Trigonal Sn3Cl4Br2 from first principles

The starting structure is a calculated one from the Open Quantum Materials Database.

Method
r2SCAN+rVV10: meta-GGA DFT (VASP), gave the structure
HSE06: hybrid DFT (PySCF), at the r2SCAN+rVV10 geometry
rev-vdW-DF2: plane-wave DFT (VASP), relaxed for itself
GLLB-SC: DFT with a model potential (GPAW), at the r2SCAN+rVV10 geometry

Computing times, on virtual CPUs of a shared Intel Xeon server
Method | k-points | One run
r2SCAN+rVV10 (VASP) | 7×7×2 | not given
rev-vdW-DF2 (VASP) | 7×7×2 | not given
GLLB-SC (GPAW) | 7×7×2 | 77 s on 2 CPUs
SCAN+rVV10 (VASP) | 7×7×2 | not given
HSEsol (VASP) | 4×4×1 | not given
HSE06 (PySCF) | 4×4×1 | not given
HSE06+BSE (VASP) | 8×8×2 | not given
One run is the wall time to compute the 9-atom cell from scratch, at fixed geometry with those k-points, plus any analysis of its bands, orbitals and charges, which differs between methods. The time of a method with +BSE in its name includes its semilocal bands and screening, but not the run whose gap it borrows.

A machine-learned potential finds that this structure, once disturbed, distorts and gains at least 29 meV per atom. The formation energy's elemental references include the Br2 molecule.

Properties
Property | r2SCAN+rVV10 | HSE06 | rev-vdW-DF2 | GLLB-SC
Band gap (eV) | 2.34 | 2.93 | 2.14 | 3.69
Formation energy (eV/atom) | −1.069 | n/a | −1.087 | n/a
Volume per atom (Å³) | 30.46 | n/a | 31.05 | n/a
Harmonic-mean electron mass (m_e) | 0.616 | n/a | 0.563 | 0.666
Harmonic-mean hole mass (m_e) | 1.69 | n/a | 1.68 | 1.98

In r2SCAN+rVV10 the gap is indirect; the valence edge is mainly Cl p, Br p and Sn s; the conduction edge is mainly Sn p. Excitons were added by the Bethe-Salpeter equation (HSE06+BSE, in VASP), on r2SCAN bands moved rigidly to the gap of HSE06. The equation's k-mesh and limited bands can put its refractive index 5% off, or 10% near the absorption edge. HSE06's gap is often 1 to 3 eV too narrow in a wide-gap crystal, and about 1 eV in a thin film, which puts the excitons too low by as much, and an index up to 15% too high. In HSE06+BSE, the mean refractive index at 589 nm is 2.52.

Structure
The crystal is trigonal, P-3m1 (No. 164), with a = 4.350 Å, c = 16.731 Å. Its sites are Cl 2c (0, 0, 0.2312), 2d (1/3, 2/3, 0.0827); Br 2d (2/3, 1/3, 0.4118); Sn 1a (0, 0, 0), 2d (1/3, 2/3, 0.3134).